Relaxed structures: TlAlPAs

In TlAlPAs, every Tl atom was replaced by Sb or Bi. Each began in the structure of TlAlPAs, and the atoms and the lattice relaxed within its symmetry.

TlAlPAs (P-4m2), relaxed in rMS-RPBEl (VASP):
{"group": "P-4m2", "cell": {"a": 4.149, "c": 11.817}, "sites": [["Al", "2e", 0, 0, 0.2415], ["As", "2g", 0, 0.5, 0.6427], ["P", "2g", 0, 0.5, 0.135], ["Tl", "1b", 0.5, 0.5, 0], ["Tl", "1c", 0.5, 0.5, 0.5]]}

TlAlPAs (P-4m2), relaxed in HSE06 (our DFT code):
{"group": "P-4m2", "cell": {"a": 4.122, "c": 11.707}, "sites": [["Al", "2e", 0, 0, 0.2414], ["As", "2g", 0, 0.5, 0.6429], ["P", "2g", 0, 0.5, 0.1344], ["Tl", "1b", 0.5, 0.5, 0], ["Tl", "1c", 0.5, 0.5, 0.5]]}

SbAlPAs (P-4m2), unstable to distortion according to a learned potential, relaxed in PBEsol (our DFT code):
{"group": "P-4m2", "cell": {"a": 4.043, "c": 12.641}, "sites": [["Al", "2e", 0, 0, 0.2399], ["As", "2g", 0, 0.5, 0.6503], ["P", "2g", 0, 0.5, 0.1405], ["Sb", "1b", 0.5, 0.5, 0], ["Sb", "1c", 0.5, 0.5, 0.5]]}

SbAlPAs (P-4m2), unstable to distortion according to a learned potential, relaxed in rMS-RPBEl (VASP):
{"group": "P-4m2", "cell": {"a": 4.093, "c": 12.724}, "sites": [["Al", "2e", 0, 0, 0.2405], ["As", "2g", 0, 0.5, 0.6501], ["P", "2g", 0, 0.5, 0.1417], ["Sb", "1b", 0.5, 0.5, 0], ["Sb", "1c", 0.5, 0.5, 0.5]]}

SbAlPAs (P-4m2), unstable to distortion according to a learned potential, relaxed in HSE06 (our DFT code):
{"group": "P-4m2", "cell": {"a": 4.077, "c": 12.617}, "sites": [["Al", "2e", 0, 0, 0.2401], ["As", "2g", 0, 0.5, 0.6509], ["P", "2g", 0, 0.5, 0.1408], ["Sb", "1b", 0.5, 0.5, 0], ["Sb", "1c", 0.5, 0.5, 0.5]]}

SbAlPAs (P-4m2), unstable to distortion according to a learned potential, relaxed in LDA (CP2K):
{"group": "P-4m2", "cell": {"a": 4.003, "c": 12.648}, "sites": [["Al", "2e", 0, 0, 0.2407], ["As", "2g", 0, 0.5, 0.65], ["P", "2g", 0, 0.5, 0.1415], ["Sb", "1b", 0.5, 0.5, 0], ["Sb", "1c", 0.5, 0.5, 0.5]]}

BiAlPAs (P-4m2), unstable to distortion according to a learned potential, relaxed in PBEsol (our DFT code):
{"group": "P-4m2", "cell": {"a": 4.135, "c": 12.664}, "sites": [["Al", "2e", 0, 0, 0.241], ["As", "2g", 0, 0.5, 0.6537], ["Bi", "1b", 0.5, 0.5, 0], ["Bi", "1c", 0.5, 0.5, 0.5], ["P", "2g", 0, 0.5, 0.1454]]}

BiAlPAs (P-4m2), unstable to distortion according to a learned potential, relaxed in rMS-RPBEl (VASP):
{"group": "P-4m2", "cell": {"a": 4.179, "c": 12.789}, "sites": [["Al", "2e", 0, 0, 0.2415], ["As", "2g", 0, 0.5, 0.6532], ["Bi", "1b", 0.5, 0.5, 0], ["Bi", "1c", 0.5, 0.5, 0.5], ["P", "2g", 0, 0.5, 0.1459]]}

BiAlPAs (P-4m2), unstable to distortion according to a learned potential, relaxed in HSE06 (our DFT code):
{"group": "P-4m2", "cell": {"a": 4.162, "c": 12.685}, "sites": [["Al", "2e", 0, 0, 0.2413], ["As", "2g", 0, 0.5, 0.6537], ["Bi", "1b", 0.5, 0.5, 0], ["Bi", "1c", 0.5, 0.5, 0.5], ["P", "2g", 0, 0.5, 0.1453]]}

BiAlPAs (P-4m2), unstable to distortion according to a learned potential, relaxed in LDA (CP2K):
{"group": "P-4m2", "cell": {"a": 4.094, "c": 12.654}, "sites": [["Al", "2e", 0, 0, 0.2415], ["As", "2g", 0, 0.5, 0.6534], ["Bi", "1b", 0.5, 0.5, 0], ["Bi", "1c", 0.5, 0.5, 0.5], ["P", "2g", 0, 0.5, 0.1462]]}

BiAlPAs (P-4m2), held on the lattice of TlAlPAs, relaxed in r2SCAN (our DFT code):
{"group": "P-4m2", "cell": {"a": 4.127, "c": 11.726}, "sites": [["Al", "2e", 0, 0, 0.2397], ["As", "2g", 0, 0.5, 0.6573], ["Bi", "1b", 0.5, 0.5, 0], ["Bi", "1c", 0.5, 0.5, 0.5], ["P", "2g", 0, 0.5, 0.1474]]}

BiAlPAs (P-4m2), held on the lattice of TlAlPAs, relaxed in PBEsol (our DFT code):
{"group": "P-4m2", "cell": {"a": 4.121, "c": 11.657}, "sites": [["Al", "2e", 0, 0, 0.2389], ["As", "2g", 0, 0.5, 0.6572], ["Bi", "1b", 0.5, 0.5, 0], ["Bi", "1c", 0.5, 0.5, 0.5], ["P", "2g", 0, 0.5, 0.1469]]}

BiAlPAs (P-4m2), held on the lattice of TlAlPAs, relaxed in rMS-RPBEl (VASP):
{"group": "P-4m2", "cell": {"a": 4.151, "c": 11.799}, "sites": [["Al", "2e", 0, 0, 0.2396], ["As", "2g", 0, 0.5, 0.6561], ["Bi", "1b", 0.5, 0.5, 0], ["Bi", "1c", 0.5, 0.5, 0.5], ["P", "2g", 0, 0.5, 0.1471]]}

BiAlPAs (P-4m2), held on the lattice of TlAlPAs, relaxed in HSE06 (our DFT code):
{"group": "P-4m2", "cell": {"a": 4.124, "c": 11.693}, "sites": [["Al", "2e", 0, 0, 0.2393], ["As", "2g", 0, 0.5, 0.6569], ["Bi", "1b", 0.5, 0.5, 0], ["Bi", "1c", 0.5, 0.5, 0.5], ["P", "2g", 0, 0.5, 0.1466]]}

BiAlPAs (P-4m2), held on the lattice of TlAlPAs, relaxed in LDA (CP2K):
{"group": "P-4m2", "cell": {"a": 4.095, "c": 11.569}, "sites": [["Al", "2e", 0, 0, 0.239], ["As", "2g", 0, 0.5, 0.6574], ["Bi", "1b", 0.5, 0.5, 0], ["Bi", "1c", 0.5, 0.5, 0.5], ["P", "2g", 0, 0.5, 0.1474]]}
